Pt2AgCu5 (Cmmm)

The starting structure is that of PtCu3 (Pm-3m), with 1/6 of the Cu replaced by Ag in one ordered arrangement.

Method
The geometry is from PBEsol (VASP, 500 eV cutoff) under symmetry constraints. Values from the machine-learned potential SevenNet-l3i5 follow a separate relaxation.

Computing times, on virtual CPUs of a shared server
Method | k-points | One run
PBEsol (VASP) | 7×7×10 | 2.8 min on 2 CPUs
revTPSS (VASP) | 7×7×10 | 6.2 min on 6 CPUs
SevenNet-l3i5 | n/a | 1.2 s on 1 CPU
One run is the wall time to compute the 8-atom cell from scratch, at fixed geometry with those k-points, plus any analysis of its bands, orbitals and charges, which differs between methods.

The density of states is a broadened average over interpolated bands, and can be 20% or more from the value at the Fermi level itself. The k-mesh alone can make changes of about 3% in the density of states, so its trend here is hardly resolved.

Structure
The crystal is orthorhombic (Cmmm). Its primitive cell in fractional coordinates:
a, b, c = 5.24, 5.24, 3.788 Å; α, β, γ = 90°, 90°, 87.24°
Cu 0.5 0 0.5
Cu 0.7497 0.2503 0
Cu 0 0 0.5
Cu 0 0.5 0.5
Cu 0.2503 0.7497 0
Ag 0.5 0.5 0.5
Pt 0.7619 0.7619 0
Pt 0.2381 0.2381 0

Properties
Property | PBEsol | SevenNet-l3i5
Formation energy (eV/atom) | −0.077 | −0.114
Volume per atom (Å³) | 12.99 | 13.67
Bulk modulus (GPa) | n/a | 163
Density of states at E_F (states/eV per atom) | 0.38 | n/a

It has no band gap in PBEsol, and the states at the Fermi level are mainly Cu d and Pt d.

Stability
At 0 K, SevenNet-l3i5 finds no imaginary vibration in a supercell of 64 atoms.